BaNi3P2 (C2/m)

The starting structure is a calculated one from the Alexandria database (agm003426223).

The geometry is from r2SCAN (our DFT code, 500 eV cutoff) under symmetry constraints. Single-point runs followed with the hybrid HSE06 (our DFT code). Values from PBEsol (our DFT code) and the machine-learned potential SevenNet-0 follow a separate relaxation.

Computing times, on virtual CPUs of a shared AMD EPYC server
Method | k-points | One run
r2SCAN (our DFT code) | 9×9×5 | 1.8 min on 2 CPUs
r2SCAN (VASP) | 9×9×5 | not given
PBEsol (our DFT code) | 9×9×5 | 2.5 min on 1 CPU
r2SCAN+rVV10 (our DFT code) | 9×9×5 | 72 s on 2 CPUs
MS-B86bl (VASP) | 9×9×5 | not given
HSE06 (our DFT code) | 9×9×5 | 78 s on 16 CPUs
SevenNet-0 | n/a | under 1 s on 1 CPU
PBEsol+DMFT (w2dynamics) | 10×10×4 | not given
One run is the wall time to compute the 12-atom cell from scratch, at fixed geometry with those k-points, plus any analysis of its bands, orbitals and charges, which differs between methods. DMFT's k-points and times are for primitive cells, which can have fewer atoms, and one run covers its bands and all the iterations of its loop.

The properties listed below are for a state with no moment on Ni. The formation energy's elemental references include orthorhombic P. HSE06 tends to make a metal's bands too wide and its moments too large, so a GGA is often nearer to measurement. The density of states is a broadened average over interpolated bands, and can be 20% or more from the value at the Fermi level itself.

The crystal is monoclinic (C2/m). Its primitive cell in POSCAR format:
BaNi3P2
1.0
0 -3.7436 0
-7.1984 1.8718 0.0085
3.0284 0 -7.3398
P Ni Ba
4 6 2
Direct
0.8133 0.6266 0.3494
0.1867 0.3734 0.6506
0.5273 0.0545 0.249
0.4727 0.9455 0.751
0.9492 0.8984 0.6008
0.0508 0.1016 0.3992
0.6871 0.3742 0.448
0.3129 0.6258 0.552
0.5912 0.1824 0.6423
0.4088 0.8176 0.3577
0.8588 0.7176 0.9429
0.1412 0.2824 0.0571

Property | Method and value
Formation energy (eV/atom) | r2SCAN gives −0.736, PBEsol gives −0.746, SevenNet-0 gives −0.712
Volume per atom (Å³) | r2SCAN gives 16.47, PBEsol gives 15.94, SevenNet-0 gives 17.13
Bulk modulus (GPa) | PBEsol gives 93, SevenNet-0 gives 95
Density of states within 0.4 eV of E_F (states/eV per atom) | r2SCAN gives 0.65, HSE06 gives 0.47, PBEsol gives 0.66
Shear modulus (GPa) | PBEsol gives 47, SevenNet-0 gives 30
Debye temperature from elasticity (K) | PBEsol gives 355, SevenNet-0 gives 288

It has no band gap in r2SCAN. It has none in HSE06 either. Dynamical mean-field theory (PBEsol+DMFT in w2dynamics; U = 8.5 eV and J = 0.93 eV on Ni d; a static U of 2 eV on P p) describes the paramagnet at 600 K. Such results depend on U and J, and some true Mott insulators stay metals. The paramagnet is a Fermi liquid. It has a mass enhancement of 1.3 and no large unscreened d moment.

At 0 K, PBEsol finds no imaginary vibration at the zone centre.